Relaxed structures: PtNi4

Biaxial strain was applied to PtNi4 in the (0001) plane. Positive strain is tensile. Indices refer to the conventional cell of the ordered crystal (R-3m). On the cubic axes of the simpler crystal in which Ni and Pt aren't told apart, (0001) is of the type {111}. The atoms and the rest of the lattice relaxed, so that the only stress is the imposed one.

PtNi4 (R-3m), -2% biaxial strain in the (0001) plane, spin-polarized, relaxed in PBE (VASP):
{"group": "C2/m", "cell": {"a": 4.437, "b": 2.561, "c": 10.53, "beta": 98.1}, "sites": [["Ni", "4i", 0.0952, 0.5, 0.7856], ["Ni", "4i", 0.1985, 0, 0.5956], ["Pt", "2a", 0, 0, 0]]}

PtNi4 (R-3m), -1% biaxial strain in the (0001) plane, spin-polarized, relaxed in PBE (VASP):
{"group": "C2/m", "cell": {"a": 4.482, "b": 2.587, "c": 10.459, "beta": 98.24}, "sites": [["Ni", "4i", 0.0953, 0.5, 0.7858], ["Ni", "4i", 0.1986, 0, 0.5957], ["Pt", "2a", 0, 0, 0]]}

PtNi4 (R-3m), +1% biaxial strain in the (0001) plane, spin-polarized, relaxed in PBE (VASP):
{"group": "C2/m", "cell": {"a": 4.573, "b": 2.64, "c": 10.324, "beta": 98.52}, "sites": [["Ni", "4i", 0.0953, 0.5, 0.7861], ["Ni", "4i", 0.1986, 0, 0.5959], ["Pt", "2a", 0, 0, 0]]}

PtNi4 (R-3m), +2% biaxial strain in the (0001) plane, spin-polarized, relaxed in PBE (VASP):
{"group": "C2/m", "cell": {"a": 4.618, "b": 2.666, "c": 10.258, "beta": 98.66}, "sites": [["Ni", "4i", 0.0954, 0.5, 0.7862], ["Ni", "4i", 0.1986, 0, 0.596], ["Pt", "2a", 0, 0, 0]]}

PtNi4 (R-3m), +2% biaxial strain in the (0001) plane, other dimensions held, spin-polarized, relaxed in PBE (VASP):
{"group": "C2/m", "cell": {"a": 4.618, "b": 2.666, "c": 10.395, "beta": 98.54}, "sites": [["Ni", "4i", 0.0954, 0.5, 0.7864], ["Ni", "4i", 0.1987, 0, 0.5961], ["Pt", "2a", 0, 0, 0]]}
